Relaxed structures: Si2SnGe

A uniaxial stress strained Si2SnGe along [001]. Positive strain is tensile. Indices refer to the conventional cell of the ordered crystal (Cc). The atoms and the rest of the lattice relaxed, so that the only stress is the imposed one.

Si2SnGe (Cc), relaxed in WC (GPAW):
{"group": "Cc", "cell": {"a": 8.161, "b": 8.161, "c": 7.015, "beta": 125.3}, "sites": [["Ge", "4a", 0.4205, 0.3584, 0.875], ["Si", "4a", 0.0593, 0.3791, 0.625], ["Si", "4a", 0.454, 0.1081, 0.375], ["Sn", "4a", 0.0662, 0.1279, 0.125]]}

Si2SnGe (Cc), relaxed in LAK (VASP):
{"group": "Cc", "cell": {"a": 8.286, "b": 8.285, "c": 7.108, "beta": 125.33}, "sites": [["Ge", "4a", 0.4196, 0.3574, 0.8751], ["Si", "4a", 0.0585, 0.3802, 0.625], ["Si", "4a", 0.455, 0.1072, 0.3749], ["Sn", "4a", 0.0669, 0.1284, 0.125]]}

Si2SnGe (Cc), relaxed in LDA (CP2K):
{"group": "Cc", "cell": {"a": 8.059, "b": 8.058, "c": 6.938, "beta": 125.31}, "sites": [["Ge", "4a", 0.4212, 0.359, 0.875], ["Si", "4a", 0.0598, 0.3783, 0.625], ["Si", "4a", 0.4533, 0.109, 0.375], ["Sn", "4a", 0.0657, 0.1275, 0.125]]}

Si2SnGe (Cc), -2% uniaxial strain along [001], relaxed in HSE06 (our DFT code):
{"group": "Cc", "cell": {"a": 8.162, "b": 8.219, "c": 6.886, "beta": 124.98}, "sites": [["Ge", "4a", 0.0803, 0.3584, 0.1245], ["Si", "4a", 0.0467, 0.1082, 0.6244], ["Si", "4a", 0.4399, 0.3784, 0.3754], ["Sn", "4a", 0.4332, 0.1277, 0.8757]]}

Si2SnGe (Cc), -2% uniaxial strain along [001], relaxed in PBEsol (our DFT code):
{"group": "Cc", "cell": {"a": 8.149, "b": 8.207, "c": 6.873, "beta": 124.99}, "sites": [["Ge", "4a", 0.0806, 0.358, 0.1244], ["Si", "4a", 0.0464, 0.1079, 0.6244], ["Si", "4a", 0.4398, 0.3784, 0.3754], ["Sn", "4a", 0.4332, 0.1275, 0.8757]]}

Si2SnGe (Cc), -2% uniaxial strain along [001], relaxed in r2SCAN (our DFT code):
{"group": "Cc", "cell": {"a": 8.166, "b": 8.224, "c": 6.889, "beta": 125.0}, "sites": [["Ge", "4a", 0.0805, 0.3582, 0.1245], ["Si", "4a", 0.0464, 0.1079, 0.6244], ["Si", "4a", 0.4397, 0.3782, 0.3754], ["Sn", "4a", 0.4334, 0.1275, 0.8757]]}

Si2SnGe (Cc), -2% uniaxial strain along [001], relaxed in LAK (VASP):
{"group": "Cc", "cell": {"a": 8.271, "b": 8.328, "c": 6.967, "beta": 124.98}, "sites": [["Ge", "4a", 0.081, 0.3575, 0.1245], ["Si", "4a", 0.0455, 0.1071, 0.6245], ["Si", "4a", 0.441, 0.3798, 0.3754], ["Sn", "4a", 0.4325, 0.1282, 0.8755]]}

Si2SnGe (Cc), -2% uniaxial strain along [001], relaxed in MS-PBEl (VASP):
{"group": "Cc", "cell": {"a": 8.175, "b": 8.241, "c": 6.906, "beta": 124.92}, "sites": [["Ge", "4a", 0.0794, 0.3582, 0.1246], ["Si", "4a", 0.0469, 0.1073, 0.624], ["Si", "4a", 0.4397, 0.378, 0.3744], ["Sn", "4a", 0.434, 0.1273, 0.877]]}

Si2SnGe (Cc), -2% uniaxial strain along [001], relaxed in HSEsol (our DFT code):
{"group": "Cc", "cell": {"a": 8.106, "b": 8.163, "c": 6.841, "beta": 124.98}, "sites": [["Ge", "4a", 0.0801, 0.3586, 0.1244], ["Si", "4a", 0.0469, 0.1084, 0.6244], ["Si", "4a", 0.4396, 0.3781, 0.3754], ["Sn", "4a", 0.4334, 0.1274, 0.8758]]}

Si2SnGe (Cc), -2% uniaxial strain along [001], relaxed in LDA (CP2K):
{"group": "Cc", "cell": {"a": 8.047, "b": 8.104, "c": 6.8, "beta": 124.96}, "sites": [["Ge", "4a", 0.0794, 0.3591, 0.1245], ["Si", "4a", 0.0474, 0.109, 0.6244], ["Si", "4a", 0.4395, 0.378, 0.3754], ["Sn", "4a", 0.4337, 0.1273, 0.8757]]}

Si2SnGe (Cc), -1% uniaxial strain along [001], relaxed in HSE06 (our DFT code):
{"group": "Cc", "cell": {"a": 8.168, "b": 8.195, "c": 6.956, "beta": 125.15}, "sites": [["Ge", "4a", 0.0799, 0.3584, 0.1247], ["Si", "4a", 0.0464, 0.1082, 0.6248], ["Si", "4a", 0.4402, 0.3786, 0.3752], ["Sn", "4a", 0.4335, 0.1278, 0.8753]]}

Si2SnGe (Cc), -1% uniaxial strain along [001], relaxed in PBEsol (our DFT code):
{"group": "Cc", "cell": {"a": 8.153, "b": 8.181, "c": 6.943, "beta": 125.15}, "sites": [["Ge", "4a", 0.0803, 0.358, 0.1247], ["Si", "4a", 0.0461, 0.1079, 0.6247], ["Si", "4a", 0.4401, 0.3786, 0.3752], ["Sn", "4a", 0.4335, 0.1277, 0.8753]]}

Si2SnGe (Cc), -1% uniaxial strain along [001], relaxed in r2SCAN (our DFT code):
{"group": "Cc", "cell": {"a": 8.172, "b": 8.2, "c": 6.959, "beta": 125.16}, "sites": [["Ge", "4a", 0.0801, 0.3581, 0.1247], ["Si", "4a", 0.0461, 0.1079, 0.6248], ["Si", "4a", 0.44, 0.3784, 0.3752], ["Sn", "4a", 0.4337, 0.1276, 0.8753]]}

Si2SnGe (Cc), -1% uniaxial strain along [001], relaxed in LAK (VASP):
{"group": "Cc", "cell": {"a": 8.278, "b": 8.305, "c": 7.038, "beta": 125.15}, "sites": [["Ge", "4a", 0.0807, 0.3575, 0.1248], ["Si", "4a", 0.0452, 0.1072, 0.6248], ["Si", "4a", 0.4412, 0.38, 0.3752], ["Sn", "4a", 0.4328, 0.1283, 0.8752]]}

Si2SnGe (Cc), -1% uniaxial strain along [001], relaxed in MS-PBEl (VASP):
{"group": "Cc", "cell": {"a": 8.18, "b": 8.211, "c": 6.977, "beta": 125.03}, "sites": [["Ge", "4a", 0.0795, 0.3584, 0.1252], ["Si", "4a", 0.0464, 0.1072, 0.6242], ["Si", "4a", 0.4401, 0.378, 0.3744], ["Sn", "4a", 0.434, 0.1276, 0.8762]]}

Si2SnGe (Cc), -1% uniaxial strain along [001], relaxed in HSEsol (our DFT code):
{"group": "Cc", "cell": {"a": 8.11, "b": 8.138, "c": 6.911, "beta": 125.15}, "sites": [["Ge", "4a", 0.0797, 0.3586, 0.1247], ["Si", "4a", 0.0466, 0.1084, 0.6247], ["Si", "4a", 0.4399, 0.3783, 0.3752], ["Sn", "4a", 0.4338, 0.1275, 0.8753]]}

Si2SnGe (Cc), -1% uniaxial strain along [001], relaxed in LDA (CP2K):
{"group": "Cc", "cell": {"a": 8.053, "b": 8.08, "c": 6.869, "beta": 125.13}, "sites": [["Ge", "4a", 0.0791, 0.3591, 0.1248], ["Si", "4a", 0.0471, 0.109, 0.6247], ["Si", "4a", 0.4398, 0.3782, 0.3752], ["Sn", "4a", 0.434, 0.1274, 0.8753]]}

Si2SnGe (Cc), +1% uniaxial strain along [001], relaxed in HSE06 (our DFT code):
{"group": "Cc", "cell": {"a": 8.181, "b": 8.152, "c": 7.059, "beta": 125.09}, "sites": [["Ge", "4a", 0.296, 0.3916, 0.1252], ["Si", "4a", 0.184, 0.3711, 0.3749], ["Si", "4a", 0.3295, 0.1418, 0.6253], ["Sn", "4a", 0.1904, 0.122, 0.8747]]}

Si2SnGe (Cc), +1% uniaxial strain along [001], relaxed in PBEsol (our DFT code):
{"group": "Cc", "cell": {"a": 8.163, "b": 8.135, "c": 7.045, "beta": 125.07}, "sites": [["Ge", "4a", 0.2957, 0.3921, 0.1252], ["Si", "4a", 0.184, 0.371, 0.3749], ["Si", "4a", 0.33, 0.1421, 0.6253], ["Sn", "4a", 0.1904, 0.1221, 0.8747]]}

Si2SnGe (Cc), +1% uniaxial strain along [001], relaxed in r2SCAN (our DFT code):
{"group": "Cc", "cell": {"a": 8.185, "b": 8.157, "c": 7.061, "beta": 125.09}, "sites": [["Ge", "4a", 0.2958, 0.3919, 0.1252], ["Si", "4a", 0.1842, 0.3713, 0.3749], ["Si", "4a", 0.3298, 0.1421, 0.6253], ["Sn", "4a", 0.1902, 0.1222, 0.8747]]}

Si2SnGe (Cc), +1% uniaxial strain along [001], relaxed in LAK (VASP):
{"group": "Cc", "cell": {"a": 8.295, "b": 8.266, "c": 7.153, "beta": 125.2}, "sites": [["Ge", "4a", 0.295, 0.3925, 0.1251], ["Si", "4a", 0.1831, 0.3697, 0.3749], ["Si", "4a", 0.3306, 0.1429, 0.6253], ["Sn", "4a", 0.1912, 0.1215, 0.8747]]}

Si2SnGe (Cc), +1% uniaxial strain along [001], relaxed in MS-PBEl (VASP):
{"group": "Cc", "cell": {"a": 8.196, "b": 8.164, "c": 7.087, "beta": 125.06}, "sites": [["Ge", "4a", 0.2959, 0.3915, 0.125], ["Si", "4a", 0.184, 0.3714, 0.3746], ["Si", "4a", 0.3298, 0.1427, 0.6255], ["Sn", "4a", 0.1902, 0.1218, 0.8749]]}

Si2SnGe (Cc), +1% uniaxial strain along [001], relaxed in HSEsol (our DFT code):
{"group": "Cc", "cell": {"a": 8.122, "b": 8.094, "c": 7.01, "beta": 125.06}, "sites": [["Ge", "4a", 0.2963, 0.3915, 0.1252], ["Si", "4a", 0.1843, 0.3714, 0.3749], ["Si", "4a", 0.3294, 0.1415, 0.6253], ["Sn", "4a", 0.1901, 0.1223, 0.8747]]}

Si2SnGe (Cc), +1% uniaxial strain along [001], relaxed in LDA (CP2K):
{"group": "Cc", "cell": {"a": 8.065, "b": 8.037, "c": 6.965, "beta": 125.01}, "sites": [["Ge", "4a", 0.2968, 0.391, 0.1252], ["Si", "4a", 0.1843, 0.3715, 0.3749], ["Si", "4a", 0.3289, 0.141, 0.6252], ["Sn", "4a", 0.19, 0.1224, 0.8747]]}

Si2SnGe (Cc), +2% uniaxial strain along [001], relaxed in HSE06 (our DFT code):
{"group": "Cc", "cell": {"a": 8.188, "b": 8.133, "c": 7.063, "beta": 124.54}, "sites": [["Ge", "4a", 0.2966, 0.3917, 0.1254], ["Si", "4a", 0.1836, 0.3709, 0.3748], ["Si", "4a", 0.3301, 0.1418, 0.6254], ["Sn", "4a", 0.1898, 0.1219, 0.8744]]}

Si2SnGe (Cc), +2% uniaxial strain along [001], relaxed in PBEsol (our DFT code):
{"group": "Cc", "cell": {"a": 8.169, "b": 8.114, "c": 7.05, "beta": 124.51}, "sites": [["Ge", "4a", 0.2962, 0.3921, 0.1254], ["Si", "4a", 0.1836, 0.3708, 0.3748], ["Si", "4a", 0.3306, 0.1421, 0.6255], ["Sn", "4a", 0.1897, 0.1219, 0.8744]]}

Si2SnGe (Cc), +2% uniaxial strain along [001], relaxed in r2SCAN (our DFT code):
{"group": "Cc", "cell": {"a": 8.193, "b": 8.138, "c": 7.066, "beta": 124.53}, "sites": [["Ge", "4a", 0.2963, 0.3919, 0.1254], ["Si", "4a", 0.1838, 0.3711, 0.3748], ["Si", "4a", 0.3303, 0.1421, 0.6254], ["Sn", "4a", 0.1896, 0.1221, 0.8744]]}

Si2SnGe (Cc), +2% uniaxial strain along [001], relaxed in WC (GPAW):
{"group": "Cc", "cell": {"a": 8.173, "b": 8.118, "c": 7.055, "beta": 124.53}, "sites": [["Ge", "4a", 0.2966, 0.3917, 0.1254], ["Si", "4a", 0.1833, 0.3705, 0.3748], ["Si", "4a", 0.3303, 0.1419, 0.6255], ["Sn", "4a", 0.1898, 0.1218, 0.8744]]}

Si2SnGe (Cc), +2% uniaxial strain along [001], relaxed in LAK (VASP):
{"group": "Cc", "cell": {"a": 8.304, "b": 8.248, "c": 7.158, "beta": 124.66}, "sites": [["Ge", "4a", 0.2955, 0.3925, 0.1252], ["Si", "4a", 0.1828, 0.3696, 0.3748], ["Si", "4a", 0.3311, 0.1429, 0.6255], ["Sn", "4a", 0.1907, 0.1213, 0.8745]]}

Si2SnGe (Cc), +2% uniaxial strain along [001], relaxed in MS-PBEl (VASP):
{"group": "Cc", "cell": {"a": 8.207, "b": 8.147, "c": 7.088, "beta": 124.51}, "sites": [["Ge", "4a", 0.2961, 0.3914, 0.125], ["Si", "4a", 0.1838, 0.3712, 0.3747], ["Si", "4a", 0.3307, 0.1427, 0.6259], ["Sn", "4a", 0.1893, 0.1215, 0.8744]]}

Si2SnGe (Cc), +2% uniaxial strain along [001], relaxed in HSEsol (our DFT code):
{"group": "Cc", "cell": {"a": 8.129, "b": 8.074, "c": 7.014, "beta": 124.5}, "sites": [["Ge", "4a", 0.2968, 0.3915, 0.1254], ["Si", "4a", 0.1839, 0.3712, 0.3748], ["Si", "4a", 0.3299, 0.1415, 0.6255], ["Sn", "4a", 0.1894, 0.1222, 0.8744]]}

Si2SnGe (Cc), +2% uniaxial strain along [001], relaxed in LDA (CP2K):
{"group": "Cc", "cell": {"a": 8.073, "b": 8.018, "c": 6.969, "beta": 124.45}, "sites": [["Ge", "4a", 0.2973, 0.391, 0.1254], ["Si", "4a", 0.1839, 0.3713, 0.3748], ["Si", "4a", 0.3294, 0.141, 0.6254], ["Sn", "4a", 0.1894, 0.1223, 0.8744]]}

Si2SnGe (Cc), +2% uniaxial strain along [001], other dimensions held, relaxed in HSE06 (our DFT code):
{"group": "Cc", "cell": {"a": 8.229, "b": 8.173, "c": 7.069, "beta": 124.75}, "sites": [["Ge", "4a", 0.2966, 0.3916, 0.1254], ["Si", "4a", 0.1836, 0.3709, 0.3748], ["Si", "4a", 0.33, 0.1417, 0.6254], ["Sn", "4a", 0.1898, 0.1219, 0.8744]]}

Si2SnGe (Cc), +2% uniaxial strain along [001], other dimensions held, relaxed in PBEsol (our DFT code):
{"group": "Cc", "cell": {"a": 8.213, "b": 8.157, "c": 7.056, "beta": 124.75}, "sites": [["Ge", "4a", 0.2962, 0.392, 0.1254], ["Si", "4a", 0.1836, 0.3708, 0.3747], ["Si", "4a", 0.3304, 0.1421, 0.6255], ["Sn", "4a", 0.1898, 0.1219, 0.8744]]}

Si2SnGe (Cc), +2% uniaxial strain along [001], other dimensions held, relaxed in r2SCAN (our DFT code):
{"group": "Cc", "cell": {"a": 8.233, "b": 8.177, "c": 7.071, "beta": 124.75}, "sites": [["Ge", "4a", 0.2963, 0.3918, 0.1254], ["Si", "4a", 0.1838, 0.3711, 0.3748], ["Si", "4a", 0.3302, 0.142, 0.6254], ["Sn", "4a", 0.1896, 0.1221, 0.8744]]}

Si2SnGe (Cc), +2% uniaxial strain along [001], other dimensions held, relaxed in LAK (VASP):
{"group": "Cc", "cell": {"a": 8.341, "b": 8.285, "c": 7.162, "beta": 124.86}, "sites": [["Ge", "4a", 0.2955, 0.3924, 0.1252], ["Si", "4a", 0.1828, 0.3696, 0.3748], ["Si", "4a", 0.331, 0.1429, 0.6255], ["Sn", "4a", 0.1907, 0.1213, 0.8745]]}

Si2SnGe (Cc), +2% uniaxial strain along [001], other dimensions held, relaxed in MS-PBEl (VASP):
{"group": "Cc", "cell": {"a": 8.243, "b": 8.186, "c": 7.096, "beta": 124.72}, "sites": [["Ge", "4a", 0.2959, 0.3923, 0.1251], ["Si", "4a", 0.1839, 0.3708, 0.3747], ["Si", "4a", 0.3307, 0.1424, 0.6257], ["Sn", "4a", 0.1895, 0.1222, 0.8745]]}

Si2SnGe (Cc), +2% uniaxial strain along [001], other dimensions held, relaxed in HSEsol (our DFT code):
{"group": "Cc", "cell": {"a": 8.171, "b": 8.116, "c": 7.021, "beta": 124.73}, "sites": [["Ge", "4a", 0.2968, 0.3914, 0.1254], ["Si", "4a", 0.1839, 0.3713, 0.3748], ["Si", "4a", 0.3298, 0.1415, 0.6255], ["Sn", "4a", 0.1895, 0.1222, 0.8744]]}

Si2SnGe (Cc), +2% uniaxial strain along [001], other dimensions held, relaxed in LDA (CP2K):
{"group": "Cc", "cell": {"a": 8.113, "b": 8.058, "c": 6.975, "beta": 124.67}, "sites": [["Ge", "4a", 0.2973, 0.391, 0.1254], ["Si", "4a", 0.1839, 0.3713, 0.3748], ["Si", "4a", 0.3293, 0.141, 0.6254], ["Sn", "4a", 0.1895, 0.1223, 0.8744]]}
